Relaxed structures: CoCNO2H5Cl2

One point defect at a time was put into CoCNO2H5Cl2: N vacancy; O vacancy; Cl vacancy. The perfect cell has 48 atoms. Its lattice was held, and the atoms relaxed.

A neutral N vacancy in CoCNO2H5Cl2 (C2/c), 48-atom cell, spin-polarized, relaxed in r2SCAN+rVV10:
{"group": "C2", "cell": {"a": 13.341, "b": 11.27, "c": 7.535, "beta": 104.3}, "sites": [["C", "2a", 0, 0.8857, 0], ["C", "2b", 0, 0.398, 0.5], ["C", "4c", 0.2422, 0.8691, 0.7483], ["Cl", "4c", 0.0388, 0.1729, 0.8057], ["Cl", "4c", 0.0419, 0.6715, 0.311], ["Cl", "4c", 0.2087, 0.0854, 0.4357], ["Cl", "4c", 0.2101, 0.5809, 0.9459], ["Co", "4c", 0.1169, 0.1135, 0.1121], ["Co", "4c", 0.1221, 0.6234, 0.6261], ["H", "2a", 0, 0.7885, 0], ["H", "2b", 0, 0.3006, 0.5], ["H", "4c", 0, 0.0131, 0.6097], ["H", "4c", 0.0051, 0.4702, 0.9531], ["H", "4c", 0.0645, 0.9056, 0.53], ["H", "4c", 0.1269, 0.3803, 0.0825], ["H", "4c", 0.1846, 0.8502, 0.2028], ["H", "4c", 0.1853, 0.354, 0.6988], ["H", "4c", 0.2383, 0.2438, 0.8465], ["H", "4c", 0.2413, 0.7464, 0.3591], ["H", "4c", 0.2431, 0.966, 0.7421], ["N", "2b", 0, 0.9589, 0.5], ["N", "4c", 0.2493, 0.2997, 0.7458], ["O", "4c", 0.0812, 0.9368, 0.0882], ["O", "4c", 0.082, 0.4477, 0.5872], ["O", "4c", 0.17, 0.8096, 0.6632], ["O", "4c", 0.1744, 0.3192, 0.1457]]}

A neutral N vacancy in CoCNO2H5Cl2 (C2/c), 48-atom cell, spin-polarized, relaxed in rVV10:
{"group": "C2", "cell": {"a": 13.58, "b": 11.333, "c": 7.588, "beta": 105.22}, "sites": [["C", "2a", 0, 0.8841, 0], ["C", "2b", 0, 0.3961, 0.5], ["C", "4c", 0.2441, 0.8721, 0.7462], ["Cl", "4c", 0.0356, 0.1737, 0.8036], ["Cl", "4c", 0.0399, 0.6716, 0.3077], ["Cl", "4c", 0.2111, 0.0862, 0.4362], ["Cl", "4c", 0.2133, 0.5816, 0.9492], ["Co", "4c", 0.117, 0.112, 0.1109], ["Co", "4c", 0.1202, 0.6235, 0.6247], ["H", "2a", 0, 0.787, 0], ["H", "2b", 0, 0.2988, 0.5], ["H", "4c", 0.0018, 0.0151, 0.391], ["H", "4c", 0.0048, 0.4738, 0.953], ["H", "4c", 0.0644, 0.9072, 0.5355], ["H", "4c", 0.1235, 0.3822, 0.0852], ["H", "4c", 0.1849, 0.3513, 0.7005], ["H", "4c", 0.185, 0.8472, 0.206], ["H", "4c", 0.2408, 0.241, 0.8491], ["H", "4c", 0.245, 0.7426, 0.361], ["H", "4c", 0.2475, 0.9686, 0.735], ["N", "2b", 0, 0.9606, 0.5], ["N", "4c", 0.2487, 0.2966, 0.7455], ["O", "4c", 0.0814, 0.9352, 0.0897], ["O", "4c", 0.0822, 0.4459, 0.5883], ["O", "4c", 0.1701, 0.8134, 0.6641], ["O", "4c", 0.1727, 0.321, 0.1454]]}
